Relaxed structures: Ca4BiTe2Br

The Te and Bi atoms of Ca4BiTe2Br were arranged in different patterns on the sites that they share. All patterns used one cell of 16 atoms with 6 of these sites, and the atoms and the lattice relaxed.

Ca4BiTe2Br (I4/mmm), relaxed in HSE06 (VASP):
{"group": "I4/mmm", "cell": {"a": 6.348, "c": 12.903}, "sites": [["Bi", "2a", 0, 0, 0], ["Br", "2b", 0, 0, 0.5], ["Ca", "4c", 0, 0.5, 0], ["Ca", "4e", 0, 0, 0.2406], ["Te", "4d", 0, 0.5, 0.25]]}

Ca4BiTe2Br (started in I4/mmm), relaxed in PBEsol (VASP):
{"group": "Fmmm", "cell": {"a": 8.863, "b": 8.866, "c": 12.658}, "sites": [["Bi", "4a", 0, 0, 0], ["Br", "4b", 0, 0, 0.5], ["Ca", "8e", 0.25, 0.25, 0], ["Ca", "8i", 0, 0, 0.2435], ["Te", "8f", 0.25, 0.25, 0.25]]}

Ca4BiTe2Br (Cccm), relaxed in PBEsol (VASP):
{"group": "Cccm", "cell": {"a": 8.903, "b": 12.512, "c": 8.93}, "sites": [["Bi", "4a", 0, 0, 0.25], ["Br", "4f", 0.25, 0.25, 0.5], ["Ca", "8h", 0, 0.2461, 0.25], ["Ca", "8l", 0.2441, 0.0023, 0], ["Te", "4b", 0, 0.5, 0.25], ["Te", "4e", 0.25, 0.25, 0]]}

Ca4BiTe2Br (P2), relaxed in PBEsol (VASP):
{"group": "P2", "cell": {"a": 7.696, "b": 8.898, "c": 7.71, "beta": 109.56}, "sites": [["Bi", "1c", 0.5, 0.7523, 0], ["Bi", "1d", 0.5, 0.4973, 0.5], ["Br", "1a", 0, 0.4931, 0], ["Br", "1d", 0.5, 0.0049, 0.5], ["Ca", "2e", 0.2503, 0.9973, 0.7564], ["Ca", "2e", 0.2545, 0.2529, 0.2534], ["Ca", "2e", 0.2567, 0.7468, 0.2507], ["Ca", "2e", 0.2579, 0.5033, 0.7476], ["Te", "1a", 0, 0.0034, 0], ["Te", "1b", 0, 0.2471, 0.5], ["Te", "1b", 0, 0.7532, 0.5], ["Te", "1c", 0.5, 0.2482, 0]]}

Ca4BiTe2Br (P2), relaxed in r2SCAN (VASP):
{"group": "P2", "cell": {"a": 7.809, "b": 9.015, "c": 7.821, "beta": 109.64}, "sites": [["Bi", "1c", 0.5, 0.7522, 0], ["Bi", "1d", 0.5, 0.4973, 0.5], ["Br", "1a", 0, 0.4932, 0], ["Br", "1d", 0.5, 0.0051, 0.5], ["Ca", "2e", 0.2496, 0.9964, 0.7581], ["Ca", "2e", 0.2548, 0.2538, 0.2541], ["Ca", "2e", 0.2583, 0.746, 0.2504], ["Ca", "2e", 0.2604, 0.504, 0.7464], ["Te", "1a", 0, 0.0037, 0], ["Te", "1b", 0, 0.2469, 0.5], ["Te", "1b", 0, 0.7532, 0.5], ["Te", "1c", 0.5, 0.2479, 0]]}

Ca4BiTe2Br (Cmme), relaxed in PBEsol (VASP):
{"group": "Cmme", "cell": {"a": 8.922, "b": 12.484, "c": 8.933}, "sites": [["Bi", "4a", 0.25, 0, 0], ["Br", "4g", 0, 0.25, 0.2637], ["Ca", "4e", 0.25, 0.25, 0], ["Ca", "4f", 0.25, 0.25, 0.5], ["Ca", "8m", 0, 0.0021, 0.7561], ["Te", "4b", 0.25, 0, 0.5], ["Te", "4g", 0, 0.25, 0.7431]]}

Ca4BiTe2Br (Cmme), relaxed in r2SCAN (VASP):
{"group": "Cmme", "cell": {"a": 9.046, "b": 12.65, "c": 9.055}, "sites": [["Bi", "4a", 0.25, 0, 0], ["Br", "4g", 0, 0.25, 0.2639], ["Ca", "4e", 0.25, 0.25, 0], ["Ca", "4f", 0.25, 0.25, 0.5], ["Ca", "8m", 0, 0.0028, 0.7578], ["Te", "4b", 0.25, 0, 0.5], ["Te", "4g", 0, 0.25, 0.7427]]}
